Tetragonal Cu8SiGe from first principles

Cu8SiGe was derived from Cu4Ge (C2/m) by replacing 50% of the Ge by Si in an ordered pattern.

How was it computed?
Our DFT code relaxed the cell in r2SCAN, with our DFT code's soft PAW datasets, plane waves to 500 eV, Gaussian smearing of 0.1 eV. A copy was also relaxed with the hybrid HSE06 (our DFT code), PBEsol (our DFT code) and the machine-learned potential PET-OMAD-S.

Computing times, on virtual CPUs of a shared AMD EPYC server
Method | k-points | One run
r2SCAN (our DFT code) | 8×5×5 | 38 s on 1 CPU
r2SCAN (GPAW) | 8×5×5 | not given
PBEsol (our DFT code) | 8×5×5 | 42 s on 1 CPU
r2SCAN-L (VASP) | 8×5×5 | not given
r2SCAN+SOC (our DFT code) | 8×5×5 | 62 s on 2 CPUs
HSE06 (our DFT code) | 8×5×5 | 46 s on 6 CPUs
HSEsol (our DFT code) | 8×5×5 | 46 s on 6 CPUs
PET-OMAD-S | n/a | under 1 s on 1 CPU
One run is the wall time to compute the 10-atom cell from scratch, at fixed geometry with those k-points, plus any analysis of its bands, orbitals and charges, which differs between methods.

r2SCAN: This metal's shear constants change too much with the k-mesh or smearing to give. HSE06 tends to make a metal's bands too wide and its moments too large, so a GGA is often nearer to measurement. The density of states is a broadened average over interpolated bands, and can be 20% or more from the value at the Fermi level itself.

What does the calculation predict?
Formation energy (eV/atom): r2SCAN gives −0.015, HSE06 gives −0.037, PBEsol gives −0.059, PET-OMAD-S gives −0.061
Volume per atom (Å³): r2SCAN gives 11.86, HSE06 gives 12.27, PBEsol gives 11.74, PET-OMAD-S gives 11.75
Bulk modulus (GPa): r2SCAN gives 156, HSE06 gives 131, PBEsol gives 160, PET-OMAD-S gives 137
Density of states within 0.4 eV of E_F (states/eV per atom): r2SCAN gives 0.25, HSE06 gives 0.19, PBEsol gives 0.26

It has no band gap in r2SCAN. It has none in HSE06 or HSEsol either.

What is known of its stability?
At 0 K, PBEsol finds no imaginary vibration at the zone centre.

Where are the atoms?
The crystal is tetragonal, P4/m (No. 83), with a = 5.680 Å, c = 3.676 Å. Its sites are Cu 4j (0.390, 0.194, 0), 4k (0.101, 0.299, 1/2); Si 1a (0, 0, 0); Ge 1d (1/2, 1/2, 1/2).